Ba2Co3S5 (Cmmm)

This crystal was derived from Ba2Cu3O5 (Cmmm) by replacing O by S, then replacing Cu by Co.

The geometry is from r2SCAN (our DFT code, 500 eV cutoff) under symmetry constraints. Values from the hybrid HSE06 (our DFT code) follow a separate relaxation.

Computing times, on virtual CPUs of a shared AMD EPYC server
Method | k-points | One run
r2SCAN (our DFT code) | 8×7×7 | 3.2 min on 2 CPUs
r2SCAN (our DFT code, second run) | 8×7×7 | 3.2 min on 2 CPUs
HSE06 (our DFT code) | 8×7×7 | 2 min on 16 CPUs
One run is the wall time to compute the 10-atom cell from scratch, at fixed geometry with those k-points, plus any analysis of its bands, orbitals and charges, which differs between methods.

A machine-learned potential finds that this structure, once disturbed, distorts and gains at least 118 meV per atom. r2SCAN tends to overstate a metal's moments. The formation energy's elemental references include the S8 molecule. HSE06 tends to make a metal's bands too wide and its moments too large, so a GGA is often nearer to measurement. The density of states is a broadened average over interpolated bands, and can be 20% or more from the value at the Fermi level itself. Bulk Ba2Co3S5 was computed with parallel spins. At its relaxed geometry under PBEsol, the lower of two antiparallel starts ends about 20 meV per magnetic atom lower, so the moment, gap and stability given are not the ground state's. That test may not hold for r2SCAN, which finds much larger moments.

data_Ba2Co3S5
_symmetry_space_group_name_H-M 'Cmmm'
_symmetry_Int_Tables_number 65
_cell_length_a 4.54
_cell_length_b 24.373
_cell_length_c 4.348
_cell_angle_alpha 90
_cell_angle_beta 90
_cell_angle_gamma 90
loop_
_atom_site_label
_atom_site_fract_x
_atom_site_fract_y
_atom_site_fract_z
S1 0 0 0.5
S2 0 0.2106 0.5
S3 0 0.3945 0.5
Co1 0 0.5 0.5
Co2 0 0.3027 0.5
Ba1 0 0.103 0

Method | Formation energy (eV/atom) | Spin moment per atom (μB) | Volume per atom (Å³) | Density of states at E_F (states/eV per atom)
r2SCAN | −1.024 | 0.61 | 24.06 | 0.36
HSE06 | −1.177 | 0.73 | 24.71 | 0.15

It has no band gap in r2SCAN, and the states at the Fermi level are mainly Co d. It has none in HSE06 either. With 10×9×9 k-points in place of 8×7×7, r2SCAN gives a spin moment per atom of 0.68 μB. OptB88-vdW in the program VASP disagrees on the density of states at E_F, giving 0.86 states/eV per atom. PBEsol in our DFT code disagrees on the density of states at E_F, giving 0.77 states/eV per atom. PBEsol+DMFT in the program w2dynamics has no result, as its Monte Carlo chains stayed in different states.

At 0 K, r2SCAN finds it unstable in this magnetic order.